Relaxed structures: Sr4PdZn3

One point defect at a time was put into Sr4PdZn3: Zn vacancy (site 1 of 3); Sr vacancy (next to 4 Pd, 6 Sr and 3 Zn). The perfect cell has 32 atoms. Its lattice was held, and the atoms relaxed.

A neutral Zn vacancy (site 1 of 3) in Sr4PdZn3 (Pmm2), 32-atom cell, relaxed in r2SCAN:
{"group": "Fmm2", "cell": {"a": 9.097, "b": 18.109, "c": 23.556}, "sites": [["Pd", "8b", 0.25, 0.25, 0.1021], ["Pd", "8d", 0.2316, 0, 0.6099], ["Sr", "4a", 0, 0, 0.3968], ["Sr", "4a", 0, 0, 0.893], ["Sr", "8b", 0.25, 0.25, 0.2481], ["Sr", "8c", 0, 0.1176, 0.1429], ["Sr", "8c", 0, 0.1247, 0.6462], ["Sr", "8c", 0, 0.25, 0.3976], ["Sr", "8d", 0.2483, 0, 0.7504], ["Sr", "16e", 0.2497, 0.1238, 0.51], ["Zn", "4a", 0, 0, 0.5482], ["Zn", "8c", 0, 0.1254, 0.2957], ["Zn", "8c", 0, 0.1271, 0.7963], ["Zn", "8c", 0, 0.2489, 0.0497], ["Zn", "16e", 0.2497, 0.1258, 0.3519]]}

A neutral Zn vacancy (site 1 of 3) in Sr4PdZn3 (Pmm2), 32-atom cell, relaxed in PBEsol:
{"group": "Fmm2", "cell": {"a": 8.979, "b": 17.729, "c": 23.326}, "sites": [["Pd", "8b", 0.25, 0.25, 0.1029], ["Pd", "8d", 0.234, 0, 0.11], ["Sr", "4a", 0, 0, 0.3933], ["Sr", "4a", 0, 0, 0.8974], ["Sr", "8b", 0.25, 0.25, 0.2477], ["Sr", "8c", 0, 0.1184, 0.6429], ["Sr", "8c", 0, 0.1247, 0.1459], ["Sr", "8c", 0, 0.2497, 0.8983], ["Sr", "8d", 0.2485, 0, 0.2498], ["Sr", "16e", 0.2495, 0.1236, 0.5099], ["Zn", "4a", 0, 0, 0.0475], ["Zn", "8c", 0, 0.1254, 0.7951], ["Zn", "8c", 0, 0.1273, 0.2957], ["Zn", "8c", 0, 0.2496, 0.5486], ["Zn", "16e", 0.2497, 0.1258, 0.853]]}

A neutral Sr vacancy (next to 4 Pd, 6 Sr and 3 Zn) in Sr4PdZn3 (Pmm2), 32-atom cell, relaxed in r2SCAN:
{"group": "Fmm2", "cell": {"a": 9.097, "b": 18.109, "c": 23.556}, "sites": [["Pd", "16e", 0.2398, 0.1294, 0.7282], ["Sr", "4a", 0, 0, 0.769], ["Sr", "8b", 0.25, 0.25, 0.1363], ["Sr", "8c", 0, 0.1245, 0.0188], ["Sr", "8c", 0, 0.1288, 0.5228], ["Sr", "8c", 0, 0.244, 0.7726], ["Sr", "8d", 0.2424, 0, 0.1388], ["Sr", "16e", 0.2387, 0.1193, 0.3699], ["Zn", "4a", 0, 0, 0.4327], ["Zn", "4a", 0, 0, 0.9175], ["Zn", "8b", 0.25, 0.25, 0.4701], ["Zn", "8c", 0, 0.1195, 0.1882], ["Zn", "8c", 0, 0.1251, 0.6714], ["Zn", "8c", 0, 0.2482, 0.9182], ["Zn", "8d", 0.2458, 0, 0.9774]]}

A neutral Sr vacancy (next to 4 Pd, 6 Sr and 3 Zn) in Sr4PdZn3 (Pmm2), 32-atom cell, relaxed in PBEsol:
{"group": "Fmm2", "cell": {"a": 8.979, "b": 17.729, "c": 23.326}, "sites": [["Pd", "16e", 0.2397, 0.1291, 0.9789], ["Sr", "4a", 0, 0, 0.019], ["Sr", "8b", 0.25, 0.25, 0.3859], ["Sr", "8c", 0, 0.1249, 0.2701], ["Sr", "8c", 0, 0.1284, 0.7728], ["Sr", "8c", 0, 0.2451, 0.022], ["Sr", "8d", 0.2446, 0, 0.3876], ["Sr", "16e", 0.2393, 0.1197, 0.6198], ["Zn", "4a", 0, 0, 0.1677], ["Zn", "4a", 0, 0, 0.6808], ["Zn", "8b", 0.25, 0.25, 0.2221], ["Zn", "8c", 0, 0.1175, 0.4372], ["Zn", "8c", 0, 0.125, 0.9205], ["Zn", "8c", 0, 0.2479, 0.1677], ["Zn", "8d", 0.2458, 0, 0.2284]]}
